Relaxed structures: HfZr3S3Se5

In HfZr3S3Se5, one Zr atom in 6 (next to 2 S and 4 Se) was replaced by Y or Bi. All runs used one cell of 24 atoms, in which the atoms and the lattice relaxed.

Y substituting for Zr (next to 2 S and 4 Se) in HfZr3S3Se5 (Cm), 1 in 6, relaxed in r2SCAN+D3(BJ) (VASP):
24
Lattice="-1.6064 -3.7553 6.319 1.6138 -3.754 -6.3164 12.4787 1.8651 -0.1125" pbc="T T T"
Zr 14.083 -1.889 -6.408
Se 12.015 -1.889 -4.668
Hf 13.267 -3.767 -3.25
S 8.604 -1.778 -3.338
Hf 13.268 -0.011 -3.251
Se 5.358 -3.762 -3.028
Se 2.043 -3.754 -1.725
Zr 6.686 -1.882 -1.672
S 11.408 -3.77 -1.51
S 11.411 -0.011 -1.512
Se 8.012 -0.005 -0.307
Se 7.951 -3.76 -0.209
Zr 12.466 -1.889 -0.093
Se 4.611 -5.572 0.021
Se 4.607 -1.954 0.02
S 1.048 -5.629 1.444
S 1.042 -1.878 1.444
Zr 5.897 -3.761 1.548
Y 5.939 -0.006 1.543
Se 10.402 -1.892 1.651
S 6.994 -1.987 2.98
Se 3.769 -3.762 3.218
Se 0.44 -3.752 4.593
Zr 5.076 -1.886 4.646

Y substituting for Zr (next to 2 S and 4 Se) in HfZr3S3Se5 (Cm), 1 in 6, relaxed in rev-vdW-DF2 (VASP):
24
Lattice="-1.5987 -3.7402 6.2933 1.6058 -3.7386 -6.2905 12.4307 1.858 -0.1088" pbc="T T T"
Zr 14.029 -1.881 -6.378
Se 11.936 -1.881 -4.657
S 8.593 -1.771 -3.317
Hf 13.214 -3.751 -3.233
Hf 13.216 -0.011 -3.234
Se 5.308 -3.746 -3.027
Se 2.069 -3.739 -1.705
Zr 6.659 -1.874 -1.664
S 11.336 -3.754 -1.502
S 11.34 -0.01 -1.504
Se 8.009 -0.005 -0.299
Se 7.947 -3.744 -0.201
Zr 12.42 -1.881 -0.089
Se 4.563 -5.553 0.017
Se 4.56 -1.942 0.016
S 1.073 -5.606 1.444
S 1.067 -1.87 1.444
Zr 5.876 -3.746 1.543
Y 5.92 -0.006 1.539
Se 10.331 -1.884 1.636
S 6.992 -1.978 2.975
Se 3.725 -3.747 3.198
Se 0.473 -3.737 4.587
Zr 5.056 -1.878 4.628

Bi substituting for Zr (next to 2 S and 4 Se) in HfZr3S3Se5 (Cm), 1 in 6, spin-polarized, relaxed in r2SCAN+D3(BJ) (VASP):
24
Lattice="-1.5994 -3.7754 6.3204 1.5984 -3.7751 -6.3204 12.6108 1.8893 -0.0568" pbc="T T T"
Zr 14.192 -1.885 -6.348
Se 12.135 -1.886 -4.598
S 8.669 -1.86 -3.354
Hf 13.389 -3.776 -3.19
Hf 13.386 0.005 -3.191
Se 5.383 -3.774 -2.922
Se 2.023 -3.774 -1.723
Zr 6.829 -1.88 -1.642
S 11.533 -3.776 -1.445
S 11.528 0.005 -1.444
Se 8.066 -3.775 -0.18
Se 8.049 0.001 -0.202
Se 4.659 -5.484 -0.015
Se 4.659 -2.064 -0.015
Zr 12.583 -1.887 -0.027
S 1.036 -5.66 1.445
S 1.037 -1.891 1.444
Bi 5.739 0.001 1.436
Zr 6.056 -3.775 1.621
Se 10.529 -1.885 1.723
S 7.07 -1.914 2.966
Se 3.919 -3.774 3.266
Se 0.441 -3.777 4.599
Zr 5.229 -1.893 4.678

Bi substituting for Zr (next to 2 S and 4 Se) in HfZr3S3Se5 (Cm), 1 in 6, spin-polarized, relaxed in rev-vdW-DF2 (VASP):
24
Lattice="-1.5872 -3.7721 6.3186 1.593 -3.7714 -6.3167 12.4334 1.8763 -0.0841" pbc="T T T"
Zr 14.014 -1.895 -6.372
Se 11.934 -1.896 -4.633
S 8.601 -1.794 -3.318
Hf 13.207 -3.784 -3.216
Hf 13.206 -0.007 -3.218
Se 5.283 -3.776 -2.955
Se 2.048 -3.772 -1.719
Zr 6.703 -1.889 -1.657
S 11.343 -3.785 -1.468
S 11.343 -0.007 -1.469
Se 8.021 -0.003 -0.289
Se 7.971 -3.776 -0.193
Zr 12.412 -1.896 -0.054
Se 4.555 -5.514 -0.021
Se 4.553 -2.041 -0.022
S 1.061 -5.653 1.446
S 1.055 -1.889 1.445
Bi 5.77 -0.004 1.453
Zr 5.935 -3.777 1.602
Se 10.336 -1.897 1.685
S 7.01 -1.984 2.999
Se 3.78 -3.777 3.238
Se 0.47 -3.771 4.6
Zr 5.112 -1.893 4.661
